Relaxed structures: NiAl8

In NiAl8, one Al atom in 24 (next to 11 Al and 1 Ni) was replaced by Si, Ga or Sn. All runs used one cell of 27 atoms, in which the atoms and the lattice relaxed.

NiAl8 (I4/mmm), relaxed in r2SCAN:
{"group": "I4/mmm", "cell": {"a": 8.317, "c": 3.905}, "sites": [["Al", "8h", 0.1596, 0.1596, 0.5], ["Al", "8i", 0, 0.326, 0], ["Ni", "2a", 0, 0, 0]]}

NiAl8 (I4/mmm), relaxed in PBEsol:
{"group": "I4/mmm", "cell": {"a": 8.342, "c": 3.914}, "sites": [["Al", "8h", 0.1592, 0.1592, 0.5], ["Al", "8i", 0, 0.3254, 0], ["Ni", "2a", 0, 0, 0]]}

NiAl8 (I4/mmm), relaxed in HSE06:
{"group": "I4/mmm", "cell": {"a": 8.382, "c": 3.911}, "sites": [["Al", "8h", 0.159, 0.159, 0.5], ["Al", "8i", 0, 0.3252, 0], ["Ni", "2a", 0, 0, 0]]}

Si substituting for Al (next to 11 Al and 1 Ni) in NiAl8 (I4/mmm), 1 in 24, relaxed in r2SCAN:
{"group": "Imm2", "cell": {"a": 8.29, "b": 11.622, "c": 8.356}, "sites": [["Al", "2a", 0, 0, 0.6772], ["Al", "4c", 0.1605, 0.5, 0.8394], ["Al", "4c", 0.1609, 0.5, 0.1576], ["Al", "4c", 0.1732, 0.5, 0.4987], ["Al", "4d", 0, 0.3331, 0.3252], ["Al", "4d", 0, 0.3332, 0.6748], ["Al", "8e", 0.1599, 0.1677, 0.8421], ["Al", "8e", 0.1608, 0.1665, 0.1604], ["Al", "8e", 0.1705, 0.1655, 0.4996], ["Ni", "2a", 0, 0, 0.0034], ["Ni", "4d", 0, 0.3327, 0.0024], ["Si", "2a", 0, 0, 0.3146]]}

Si substituting for Al (next to 11 Al and 1 Ni) in NiAl8 (I4/mmm), 1 in 24, relaxed in PBEsol:
{"group": "Imm2", "cell": {"a": 8.308, "b": 11.653, "c": 8.387}, "sites": [["Al", "2a", 0, 0, 0.6782], ["Al", "4c", 0.1603, 0.5, 0.8398], ["Al", "4c", 0.1606, 0.5, 0.1571], ["Al", "4c", 0.1737, 0.5, 0.4986], ["Al", "4d", 0, 0.3331, 0.3242], ["Al", "4d", 0, 0.3332, 0.6757], ["Al", "8e", 0.1596, 0.1678, 0.8428], ["Al", "8e", 0.1606, 0.1666, 0.16], ["Al", "8e", 0.1704, 0.1652, 0.4994], ["Ni", "2a", 0, 0, 0.0039], ["Ni", "4d", 0, 0.3327, 0.0028], ["Si", "2a", 0, 0, 0.3127]]}

Si substituting for Al (next to 11 Al and 1 Ni) in NiAl8 (I4/mmm), 1 in 24, relaxed in HSE06:
{"group": "Imm2", "cell": {"a": 8.315, "b": 11.672, "c": 8.438}, "sites": [["Al", "2a", 0, 0, 0.6814], ["Al", "4c", 0.1604, 0.5, 0.8396], ["Al", "4c", 0.161, 0.5, 0.1559], ["Al", "4c", 0.1735, 0.5, 0.4977], ["Al", "4d", 0, 0.3331, 0.3233], ["Al", "4d", 0, 0.3333, 0.6764], ["Al", "8e", 0.1598, 0.1685, 0.8436], ["Al", "8e", 0.1612, 0.1669, 0.1596], ["Al", "8e", 0.1693, 0.1649, 0.4996], ["Ni", "2a", 0, 0, 0.0041], ["Ni", "4d", 0, 0.3325, 0.0043], ["Si", "2a", 0, 0, 0.3092]]}

Ga substituting for Al (next to 11 Al and 1 Ni) in NiAl8 (I4/mmm), 1 in 24, relaxed in r2SCAN:
{"group": "Imm2", "cell": {"a": 8.245, "b": 11.713, "c": 8.408}, "sites": [["Al", "2a", 0, 0, 0.678], ["Al", "4c", 0.1599, 0.5, 0.841], ["Al", "4c", 0.1606, 0.5, 0.1583], ["Al", "4c", 0.1727, 0.5, 0.4994], ["Al", "4d", 0, 0.3332, 0.3249], ["Al", "4d", 0, 0.3334, 0.6765], ["Al", "8e", 0.1606, 0.1674, 0.8418], ["Al", "8e", 0.1608, 0.1668, 0.1588], ["Al", "8e", 0.1724, 0.1668, 0.5014], ["Ga", "2a", 0, 0, 0.3203], ["Ni", "2a", 0, 0, 0.9926], ["Ni", "4d", 0, 0.3334, 0.0006]]}

Ga substituting for Al (next to 11 Al and 1 Ni) in NiAl8 (I4/mmm), 1 in 24, relaxed in PBEsol:
{"group": "Imm2", "cell": {"a": 8.244, "b": 11.744, "c": 8.455}, "sites": [["Al", "2a", 0, 0, 0.6798], ["Al", "4c", 0.1601, 0.5, 0.8416], ["Al", "4c", 0.1606, 0.5, 0.1574], ["Al", "4c", 0.1726, 0.5, 0.4991], ["Al", "4d", 0, 0.3331, 0.323], ["Al", "4d", 0, 0.3335, 0.678], ["Al", "8e", 0.1605, 0.1675, 0.8427], ["Al", "8e", 0.1607, 0.1667, 0.1582], ["Al", "8e", 0.1721, 0.1667, 0.5015], ["Ga", "2a", 0, 0, 0.3185], ["Ni", "2a", 0, 0, 0.9926], ["Ni", "4d", 0, 0.3335, 0.0007]]}

Ga substituting for Al (next to 11 Al and 1 Ni) in NiAl8 (I4/mmm), 1 in 24, relaxed in HSE06:
{"group": "Imm2", "cell": {"a": 8.229, "b": 11.778, "c": 8.528}, "sites": [["Al", "2a", 0, 0, 0.6826], ["Al", "4c", 0.1605, 0.5, 0.8423], ["Al", "4c", 0.1611, 0.5, 0.1565], ["Al", "4c", 0.1719, 0.5, 0.4993], ["Al", "4d", 0, 0.3334, 0.3214], ["Al", "4d", 0, 0.3335, 0.6804], ["Al", "8e", 0.1611, 0.1677, 0.8436], ["Al", "8e", 0.1614, 0.1675, 0.1572], ["Al", "8e", 0.1708, 0.1664, 0.5018], ["Ga", "2a", 0, 0, 0.314], ["Ni", "2a", 0, 0, 0.9917], ["Ni", "4d", 0, 0.3339, 0.0007]]}

Sn substituting for Al (next to 11 Al and 1 Ni) in NiAl8 (I4/mmm), 1 in 24, relaxed in r2SCAN:
{"group": "Imm2", "cell": {"a": 8.371, "b": 11.775, "c": 8.424}, "sites": [["Al", "2a", 0, 0, 0.68], ["Al", "4c", 0.1551, 0.5, 0.8416], ["Al", "4c", 0.1599, 0.5, 0.1592], ["Al", "4c", 0.1762, 0.5, 0.5026], ["Al", "4d", 0, 0.333, 0.676], ["Al", "4d", 0, 0.3351, 0.3297], ["Al", "8e", 0.1598, "1/6", 0.8414], ["Al", "8e", 0.1625, 0.1746, 0.1568], ["Al", "8e", 0.1745, 0.1676, 0.5028], ["Ni", "2a", 0, 0, 0.9847], ["Ni", "4d", 0, 0.3336, 0.9988], ["Sn", "2a", 0, 0, 0.3156]]}

Sn substituting for Al (next to 11 Al and 1 Ni) in NiAl8 (I4/mmm), 1 in 24, relaxed in PBEsol:
{"group": "Imm2", "cell": {"a": 8.387, "b": 11.805, "c": 8.451}, "sites": [["Al", "2a", 0, 0, 0.6795], ["Al", "4c", 0.1551, 0.5, 0.842], ["Al", "4c", 0.1595, 0.5, 0.1585], ["Al", "4c", 0.1777, 0.5, 0.5038], ["Al", "4d", 0, 0.333, 0.6772], ["Al", "4d", 0, 0.3359, 0.3304], ["Al", "8e", 0.1595, 0.1665, 0.8422], ["Al", "8e", 0.162, 0.1758, 0.1567], ["Al", "8e", 0.1742, 0.1671, 0.5024], ["Ni", "2a", 0, 0, 0.9827], ["Ni", "4d", 0, 0.3338, 0.9982], ["Sn", "2a", 0, 0, 0.3121]]}

Sn substituting for Al (next to 11 Al and 1 Ni) in NiAl8 (I4/mmm), 1 in 24, relaxed in HSE06:
{"group": "Imm2", "cell": {"a": 8.397, "b": 11.826, "c": 8.501}, "sites": [["Al", "2a", 0, 0, 0.6806], ["Al", "4c", 0.1552, 0.5, 0.842], ["Al", "4c", 0.1597, 0.5, 0.1577], ["Al", "4c", 0.1777, 0.5, 0.5041], ["Al", "4d", 0, 0.333, 0.6782], ["Al", "4d", 0, 0.3364, 0.3303], ["Al", "8e", 0.1597, 0.1667, 0.8431], ["Al", "8e", 0.1623, 0.1769, 0.1566], ["Al", "8e", 0.1728, 0.1668, 0.5027], ["Ni", "2a", 0, 0, 0.9808], ["Ni", "4d", 0, 0.3337, 0.9978], ["Sn", "2a", 0, 0, 0.3085]]}
